Relaxed structures: Cd3Zn3S2Se4

In Cd3Zn3S2Se4, every Zn atom was replaced by Be, Mg or Hg. Each began in the structure of Cd3Zn3S2Se4, and the atoms and the lattice relaxed within its symmetry.

Cd3Zn3S2Se4 (P3m1), relaxed in r2SCAN (our DFT code):
{"group": "P3m1", "cell": {"a": 4.09, "c": 20.361}, "sites": [["Cd", "1b", "1/3", "2/3", 0.6638], ["Cd", "1c", "2/3", "1/3", 0.1749], ["Cd", "1c", "2/3", "1/3", 0.8327], ["S", "1b", "1/3", "2/3", 0.4584], ["S", "1b", "1/3", "2/3", 0.7878], ["Se", "1b", "1/3", "2/3", 0.1213], ["Se", "1c", "2/3", "1/3", 0.3045], ["Se", "1c", "2/3", "1/3", 0.6105], ["Se", "1c", "2/3", "1/3", 0.9628], ["Zn", "1b", "1/3", "2/3", 0.0011], ["Zn", "1b", "1/3", "2/3", 0.3437], ["Zn", "1c", "2/3", "1/3", 0.4902]]}

Cd3Zn3S2Se4 (P3m1), relaxed in AM05 (VASP):
{"group": "P3m1", "cell": {"a": 4.082, "c": 20.273}, "sites": [["Cd", "1b", "1/3", "2/3", 0.6638], ["Cd", "1c", "2/3", "1/3", 0.1747], ["Cd", "1c", "2/3", "1/3", 0.8323], ["S", "1b", "1/3", "2/3", 0.4586], ["S", "1b", "1/3", "2/3", 0.7879], ["Se", "1b", "1/3", "2/3", 0.1216], ["Se", "1c", "2/3", "1/3", 0.3045], ["Se", "1c", "2/3", "1/3", 0.6108], ["Se", "1c", "2/3", "1/3", 0.9627], ["Zn", "1b", "1/3", "2/3", 0.001], ["Zn", "1b", "1/3", "2/3", 0.3436], ["Zn", "1c", "2/3", "1/3", 0.4901]]}

Cd3Zn3S2Se4 (P3m1), relaxed in vdW-DF3-opt1 (Quantum ESPRESSO):
{"group": "P3m1", "cell": {"a": 4.053, "c": 20.244}, "sites": [["Cd", "1b", "1/3", "2/3", 0.6641], ["Cd", "1c", "2/3", "1/3", 0.1749], ["Cd", "1c", "2/3", "1/3", 0.8334], ["S", "1b", "1/3", "2/3", 0.4582], ["S", "1b", "1/3", "2/3", 0.7879], ["Se", "1b", "1/3", "2/3", 0.121], ["Se", "1c", "2/3", "1/3", 0.304], ["Se", "1c", "2/3", "1/3", 0.6104], ["Se", "1c", "2/3", "1/3", 0.963], ["Zn", "1b", "1/3", "2/3", 0.0012], ["Zn", "1b", "1/3", "2/3", 0.3431], ["Zn", "1c", "2/3", "1/3", 0.4905]]}

Cd3Zn3S2Se4 (P3m1), relaxed in B3LYP (VASP):
{"group": "P3m1", "cell": {"a": 4.173, "c": 20.705}, "sites": [["Cd", "1b", "1/3", "2/3", 0.6636], ["Cd", "1c", "2/3", "1/3", 0.174], ["Cd", "1c", "2/3", "1/3", 0.8321], ["S", "1b", "1/3", "2/3", 0.4584], ["S", "1b", "1/3", "2/3", 0.788], ["Se", "1b", "1/3", "2/3", 0.1218], ["Se", "1c", "2/3", "1/3", 0.3039], ["Se", "1c", "2/3", "1/3", 0.6118], ["Se", "1c", "2/3", "1/3", 0.9624], ["Zn", "1b", "1/3", "2/3", 0.0011], ["Zn", "1b", "1/3", "2/3", 0.3434], ["Zn", "1c", "2/3", "1/3", 0.4912]]}

Cd3Zn3S2Se4 (P3m1), relaxed in rev-vdW-DF2 (CP2K):
{"group": "P3m1", "cell": {"a": 4.118, "c": 20.558}, "sites": [["Cd", "1b", "1/3", "2/3", 0.664], ["Cd", "1c", "2/3", "1/3", 0.1751], ["Cd", "1c", "2/3", "1/3", 0.8321], ["S", "1b", "1/3", "2/3", 0.459], ["S", "1b", "1/3", "2/3", 0.7875], ["Se", "1b", "1/3", "2/3", 0.1209], ["Se", "1c", "2/3", "1/3", 0.3046], ["Se", "1c", "2/3", "1/3", 0.6107], ["Se", "1c", "2/3", "1/3", 0.962], ["Zn", "1b", "1/3", "2/3", 0.0006], ["Zn", "1b", "1/3", "2/3", 0.3445], ["Zn", "1c", "2/3", "1/3", 0.4907]]}

Cd3Be3S2Se4 (P3m1), relaxed in AM05 (VASP):
{"group": "P3m1", "cell": {"a": 3.877, "c": 19.735}, "sites": [["Be", "1b", "1/3", "2/3", 0.0055], ["Be", "1b", "1/3", "2/3", 0.3484], ["Be", "1c", "2/3", "1/3", 0.4837], ["Cd", "1b", "1/3", "2/3", 0.6588], ["Cd", "1c", "2/3", "1/3", 0.1811], ["Cd", "1c", "2/3", "1/3", 0.8394], ["S", "1b", "1/3", "2/3", 0.454], ["S", "1b", "1/3", "2/3", 0.7841], ["Se", "1b", "1/3", "2/3", 0.1171], ["Se", "1c", "2/3", "1/3", 0.3126], ["Se", "1c", "2/3", "1/3", 0.5952], ["Se", "1c", "2/3", "1/3", 0.9717]]}

Cd3Be3S2Se4 (P3m1), relaxed in vdW-DF3-opt1 (Quantum ESPRESSO):
{"group": "P3m1", "cell": {"a": 3.845, "c": 19.74}, "sites": [["Be", "1b", "1/3", "2/3", 0.0059], ["Be", "1b", "1/3", "2/3", 0.348], ["Be", "1c", "2/3", "1/3", 0.484], ["Cd", "1b", "1/3", "2/3", 0.6589], ["Cd", "1c", "2/3", "1/3", 0.1815], ["Cd", "1c", "2/3", "1/3", 0.8406], ["S", "1b", "1/3", "2/3", 0.4535], ["S", "1b", "1/3", "2/3", 0.7838], ["Se", "1b", "1/3", "2/3", 0.1167], ["Se", "1c", "2/3", "1/3", 0.3123], ["Se", "1c", "2/3", "1/3", 0.5945], ["Se", "1c", "2/3", "1/3", 0.972]]}

Cd3Be3S2Se4 (P3m1), relaxed in r2SCAN+D3(BJ)-ATM (our DFT code):
{"group": "P3m1", "cell": {"a": 3.864, "c": 19.814}, "sites": [["Be", "1b", "1/3", "2/3", 0.0059], ["Be", "1b", "1/3", "2/3", 0.3486], ["Be", "1c", "2/3", "1/3", 0.4843], ["Cd", "1b", "1/3", "2/3", 0.659], ["Cd", "1c", "2/3", "1/3", 0.1814], ["Cd", "1c", "2/3", "1/3", 0.84], ["S", "1b", "1/3", "2/3", 0.4536], ["S", "1b", "1/3", "2/3", 0.7837], ["Se", "1b", "1/3", "2/3", 0.1167], ["Se", "1c", "2/3", "1/3", 0.3122], ["Se", "1c", "2/3", "1/3", 0.5947], ["Se", "1c", "2/3", "1/3", 0.9716]]}

Cd3Be3S2Se4 (P3m1), relaxed in B3LYP (VASP):
{"group": "P3m1", "cell": {"a": 3.949, "c": 20.042}, "sites": [["Be", "1b", "1/3", "2/3", 0.0066], ["Be", "1b", "1/3", "2/3", 0.3494], ["Be", "1c", "2/3", "1/3", 0.4848], ["Cd", "1b", "1/3", "2/3", 0.6578], ["Cd", "1c", "2/3", "1/3", 0.1806], ["Cd", "1c", "2/3", "1/3", 0.8392], ["S", "1b", "1/3", "2/3", 0.4534], ["S", "1b", "1/3", "2/3", 0.7838], ["Se", "1b", "1/3", "2/3", 0.117], ["Se", "1c", "2/3", "1/3", 0.3126], ["Se", "1c", "2/3", "1/3", 0.5947], ["Se", "1c", "2/3", "1/3", 0.9719]]}

Cd3Mg3S2Se4 (P3m1), relaxed in r2SCAN (our DFT code):
{"group": "P3m1", "cell": {"a": 4.218, "c": 20.528}, "sites": [["Cd", "1b", "1/3", "2/3", 0.666], ["Cd", "1c", "2/3", "1/3", 0.172], ["Cd", "1c", "2/3", "1/3", 0.8288], ["Mg", "1b", "1/3", "2/3", 0.3414], ["Mg", "1b", "1/3", "2/3", 0.9981], ["Mg", "1c", "2/3", "1/3", 0.4926], ["S", "1b", "1/3", "2/3", 0.4605], ["S", "1b", "1/3", "2/3", 0.7901], ["Se", "1b", "1/3", "2/3", 0.124], ["Se", "1c", "2/3", "1/3", 0.3013], ["Se", "1c", "2/3", "1/3", 0.6183], ["Se", "1c", "2/3", "1/3", 0.9586]]}

Cd3Mg3S2Se4 (P3m1), relaxed in AM05 (VASP):
{"group": "P3m1", "cell": {"a": 4.217, "c": 20.465}, "sites": [["Cd", "1b", "1/3", "2/3", 0.666], ["Cd", "1c", "2/3", "1/3", 0.1718], ["Cd", "1c", "2/3", "1/3", 0.8283], ["Mg", "1b", "1/3", "2/3", 0.3413], ["Mg", "1b", "1/3", "2/3", 0.9979], ["Mg", "1c", "2/3", "1/3", 0.4925], ["S", "1b", "1/3", "2/3", 0.4609], ["S", "1b", "1/3", "2/3", 0.7902], ["Se", "1b", "1/3", "2/3", 0.1246], ["Se", "1c", "2/3", "1/3", 0.3011], ["Se", "1c", "2/3", "1/3", 0.6191], ["Se", "1c", "2/3", "1/3", 0.958]]}

Cd3Mg3S2Se4 (P3m1), relaxed in vdW-DF3-opt1 (Quantum ESPRESSO):
{"group": "P3m1", "cell": {"a": 4.19, "c": 20.408}, "sites": [["Cd", "1b", "1/3", "2/3", 0.6662], ["Cd", "1c", "2/3", "1/3", 0.1719], ["Cd", "1c", "2/3", "1/3", 0.8292], ["Mg", "1b", "1/3", "2/3", 0.3408], ["Mg", "1b", "1/3", "2/3", 0.9981], ["Mg", "1c", "2/3", "1/3", 0.4929], ["S", "1b", "1/3", "2/3", 0.4605], ["S", "1b", "1/3", "2/3", 0.7902], ["Se", "1b", "1/3", "2/3", 0.1241], ["Se", "1c", "2/3", "1/3", 0.3007], ["Se", "1c", "2/3", "1/3", 0.6187], ["Se", "1c", "2/3", "1/3", 0.9585]]}

Cd3Mg3S2Se4 (P3m1), relaxed in r2SCAN+D3(BJ)-ATM (our DFT code):
{"group": "P3m1", "cell": {"a": 4.2, "c": 20.443}, "sites": [["Cd", "1b", "1/3", "2/3", 0.666], ["Cd", "1c", "2/3", "1/3", 0.1721], ["Cd", "1c", "2/3", "1/3", 0.8288], ["Mg", "1b", "1/3", "2/3", 0.3414], ["Mg", "1b", "1/3", "2/3", 0.9981], ["Mg", "1c", "2/3", "1/3", 0.4924], ["S", "1b", "1/3", "2/3", 0.4606], ["S", "1b", "1/3", "2/3", 0.7901], ["Se", "1b", "1/3", "2/3", 0.1239], ["Se", "1c", "2/3", "1/3", 0.3014], ["Se", "1c", "2/3", "1/3", 0.6181], ["Se", "1c", "2/3", "1/3", 0.9586]]}

Cd3Mg3S2Se4 (P3m1), relaxed in B3LYP (VASP):
{"group": "P3m1", "cell": {"a": 4.266, "c": 20.832}, "sites": [["Cd", "1b", "1/3", "2/3", 0.6652], ["Cd", "1c", "2/3", "1/3", 0.1724], ["Cd", "1c", "2/3", "1/3", 0.8297], ["Mg", "1b", "1/3", "2/3", 0.3417], ["Mg", "1b", "1/3", "2/3", 0.9988], ["Mg", "1c", "2/3", "1/3", 0.4921], ["S", "1b", "1/3", "2/3", 0.4598], ["S", "1b", "1/3", "2/3", 0.7896], ["Se", "1b", "1/3", "2/3", 0.1238], ["Se", "1c", "2/3", "1/3", 0.3021], ["Se", "1c", "2/3", "1/3", 0.6169], ["Se", "1c", "2/3", "1/3", 0.9597]]}

Cd3Hg3S2Se4 (P3m1), relaxed in r2SCAN (our DFT code):
{"group": "P3m1", "cell": {"a": 4.296, "c": 21.038}, "sites": [["Cd", "1b", "1/3", "2/3", 0.6696], ["Cd", "1c", "2/3", "1/3", 0.1679], ["Cd", "1c", "2/3", "1/3", 0.8257], ["Hg", "1b", "1/3", "2/3", 0.34], ["Hg", "1b", "1/3", "2/3", 0.998], ["Hg", "1c", "2/3", "1/3", 0.4987], ["S", "1b", "1/3", "2/3", 0.4622], ["S", "1b", "1/3", "2/3", 0.791], ["Se", "1b", "1/3", "2/3", 0.125], ["Se", "1c", "2/3", "1/3", 0.2946], ["Se", "1c", "2/3", "1/3", 0.6265], ["Se", "1c", "2/3", "1/3", 0.9526]]}

Cd3Hg3S2Se4 (P3m1), relaxed in AM05 (VASP):
{"group": "P3m1", "cell": {"a": 4.282, "c": 20.989}, "sites": [["Cd", "1b", "1/3", "2/3", 0.6698], ["Cd", "1c", "2/3", "1/3", 0.168], ["Cd", "1c", "2/3", "1/3", 0.8257], ["Hg", "1b", "1/3", "2/3", 0.34], ["Hg", "1b", "1/3", "2/3", 0.9979], ["Hg", "1c", "2/3", "1/3", 0.4987], ["S", "1b", "1/3", "2/3", 0.4619], ["S", "1b", "1/3", "2/3", 0.791], ["Se", "1b", "1/3", "2/3", 0.1248], ["Se", "1c", "2/3", "1/3", 0.2946], ["Se", "1c", "2/3", "1/3", 0.6264], ["Se", "1c", "2/3", "1/3", 0.9528]]}

Cd3Hg3S2Se4 (P3m1), relaxed in vdW-DF3-opt1 (Quantum ESPRESSO):
{"group": "P3m1", "cell": {"a": 4.261, "c": 20.938}, "sites": [["Cd", "1b", "1/3", "2/3", 0.6697], ["Cd", "1c", "2/3", "1/3", 0.168], ["Cd", "1c", "2/3", "1/3", 0.8259], ["Hg", "1b", "1/3", "2/3", 0.34], ["Hg", "1b", "1/3", "2/3", 0.9982], ["Hg", "1c", "2/3", "1/3", 0.4992], ["S", "1b", "1/3", "2/3", 0.4618], ["S", "1b", "1/3", "2/3", 0.791], ["Se", "1b", "1/3", "2/3", 0.1249], ["Se", "1c", "2/3", "1/3", 0.2939], ["Se", "1c", "2/3", "1/3", 0.6266], ["Se", "1c", "2/3", "1/3", 0.9524]]}

Cd3Hg3S2Se4 (P3m1), relaxed in r2SCAN+D3(BJ)-ATM (our DFT code):
{"group": "P3m1", "cell": {"a": 4.278, "c": 20.956}, "sites": [["Cd", "1b", "1/3", "2/3", 0.6697], ["Cd", "1c", "2/3", "1/3", 0.168], ["Cd", "1c", "2/3", "1/3", 0.8257], ["Hg", "1b", "1/3", "2/3", 0.3401], ["Hg", "1b", "1/3", "2/3", 0.998], ["Hg", "1c", "2/3", "1/3", 0.4987], ["S", "1b", "1/3", "2/3", 0.4622], ["S", "1b", "1/3", "2/3", 0.791], ["Se", "1b", "1/3", "2/3", 0.125], ["Se", "1c", "2/3", "1/3", 0.2945], ["Se", "1c", "2/3", "1/3", 0.6265], ["Se", "1c", "2/3", "1/3", 0.9525]]}

Cd3Hg3S2Se4 (P3m1), relaxed in B3LYP (VASP):
{"group": "P3m1", "cell": {"a": 4.375, "c": 21.477}, "sites": [["Cd", "1b", "1/3", "2/3", 0.6697], ["Cd", "1c", "2/3", "1/3", 0.1678], ["Cd", "1c", "2/3", "1/3", 0.8263], ["Hg", "1b", "1/3", "2/3", 0.3394], ["Hg", "1b", "1/3", "2/3", 0.998], ["Hg", "1c", "2/3", "1/3", 0.4994], ["S", "1b", "1/3", "2/3", 0.4617], ["S", "1b", "1/3", "2/3", 0.7907], ["Se", "1b", "1/3", "2/3", 0.1251], ["Se", "1c", "2/3", "1/3", 0.2942], ["Se", "1c", "2/3", "1/3", 0.6268], ["Se", "1c", "2/3", "1/3", 0.9527]]}

Cd3Hg3S2Se4 (P3m1), relaxed in rev-vdW-DF2 (CP2K):
{"group": "P3m1", "cell": {"a": 4.327, "c": 21.285}, "sites": [["Cd", "1b", "1/3", "2/3", 0.6703], ["Cd", "1c", "2/3", "1/3", 0.1681], ["Cd", "1c", "2/3", "1/3", 0.8253], ["Hg", "1b", "1/3", "2/3", 0.3406], ["Hg", "1b", "1/3", "2/3", 0.998], ["Hg", "1c", "2/3", "1/3", 0.4992], ["S", "1b", "1/3", "2/3", 0.4621], ["S", "1b", "1/3", "2/3", 0.791], ["Se", "1b", "1/3", "2/3", 0.1247], ["Se", "1c", "2/3", "1/3", 0.294], ["Se", "1c", "2/3", "1/3", 0.6267], ["Se", "1c", "2/3", "1/3", 0.9517]]}
